Relaxed structures: Li2MgMn3O8

A uniaxial stress strained Li2MgMn3O8 along [0001]. Positive strain is tensile. Indices refer to the conventional cell of the ordered crystal (R-3m). On the cubic axes of the simpler crystal in which Mg and Mn aren't told apart, [0001] is of the type <111>. The atoms and the rest of the lattice relaxed, so that the only stress is the imposed one.

Li2MgMn3O8 (R-3m), -2.4% uniaxial strain along [0001], spin-polarized, relaxed in PBEsol (VASP):
{"group": "R-3m", "cell": {"a": 5.73, "c": 14.157}, "sites": [["Li", "6c", 0, 0, 0.1162], ["Mg", "3b", 0, 0, 0.5], ["Mn", "9e", 0, 0.5, 0], ["O", "6c", 0, 0, 0.262], ["O", "18h", 0.0284, 0.5142, 0.2615]]}

Li2MgMn3O8 (R-3m), -1.2% uniaxial strain along [0001], spin-polarized, relaxed in PBEsol (VASP):
{"group": "R-3m", "cell": {"a": 5.717, "c": 14.331}, "sites": [["Li", "6c", 0, 0, 0.1165], ["Mg", "3b", 0, 0, 0.5], ["Mn", "9e", 0, 0.5, 0], ["O", "6c", 0, 0, 0.2626], ["O", "18h", 0.0286, 0.5143, 0.2618]]}

Li2MgMn3O8 (R-3m), +1.2% uniaxial strain along [0001], spin-polarized, relaxed in PBEsol (VASP):
{"group": "R-3m", "cell": {"a": 5.695, "c": 14.679}, "sites": [["Li", "6c", 0, 0, 0.1161], ["Mg", "3b", 0, 0, 0.5], ["Mn", "9e", 0, 0.5, 0], ["O", "6c", 0, 0, 0.264], ["O", "18h", 0.029, 0.5145, 0.2623]]}

Li2MgMn3O8 (R-3m), +2.4% uniaxial strain along [0001], spin-polarized, relaxed in PBEsol (VASP):
{"group": "R-3m", "cell": {"a": 5.685, "c": 14.853}, "sites": [["Li", "6c", 0, 0, 0.1153], ["Mg", "3b", 0, 0, 0.5], ["Mn", "9e", 0, 0.5, 0], ["O", "6c", 0, 0, 0.2648], ["O", "18h", 0.0292, 0.5146, 0.2626]]}

Li2MgMn3O8 (R-3m), +2.4% uniaxial strain along [0001], other dimensions held, spin-polarized, relaxed in PBEsol (VASP):
{"group": "R-3m", "cell": {"a": 5.705, "c": 14.853}, "sites": [["Li", "6c", 0, 0, 0.1145], ["Mg", "3b", 0, 0, 0.5], ["Mn", "9e", 0, 0.5, 0], ["O", "6c", 0, 0, 0.2649], ["O", "18h", 0.0298, 0.5149, 0.2628]]}
